Relaxed structures: CrMoN2

Biaxial strain was applied to CrMoN2 in the (10-10) plane. Positive strain is tensile. The atoms and the rest of the lattice relaxed, so that the only stress is the imposed one.

CrMoN2 (P-3m1), -1% biaxial strain in the (10-10) plane, relaxed in PBE (VASP) (doubtful):
{"group": "C2/m", "cell": {"a": 4.876, "b": 2.769, "c": 5.345, "beta": 90.09}, "sites": [["Cr", "2a", 0, 0, 0], ["Mo", "2c", 0, 0, 0.5], ["N", "4i", 0.1684, 0.5, 0.2316]]}

CrMoN2 (P-3m1), -2% biaxial strain in the (10-10) plane, relaxed in PBE (VASP) (doubtful):
{"group": "C2/m", "cell": {"a": 4.913, "b": 2.741, "c": 5.291, "beta": 90.19}, "sites": [["Cr", "2a", 0, 0, 0], ["Mo", "2c", 0, 0, 0.5], ["N", "4i", 0.1703, 0.5, 0.2313]]}

CrMoN2 (P-3m1), -3% biaxial strain in the (10-10) plane, relaxed in PBE (VASP) (doubtful):
{"group": "C2/m", "cell": {"a": 4.957, "b": 2.713, "c": 5.237, "beta": 90.29}, "sites": [["Cr", "2a", 0, 0, 0], ["Mo", "2c", 0, 0, 0.5], ["N", "4i", 0.1726, 0.5, 0.231]]}

CrMoN2 (P-3m1), -3% biaxial strain in the (10-10) plane, other dimensions held, relaxed in PBE (VASP) (doubtful):
{"group": "C2/m", "cell": {"a": 4.844, "b": 2.713, "c": 5.237, "beta": 90.0}, "sites": [["Cr", "2a", 0, 0, 0], ["Mo", "2c", 0, 0, 0.5], ["N", "4i", 0.1703, 0.5, 0.7693]]}
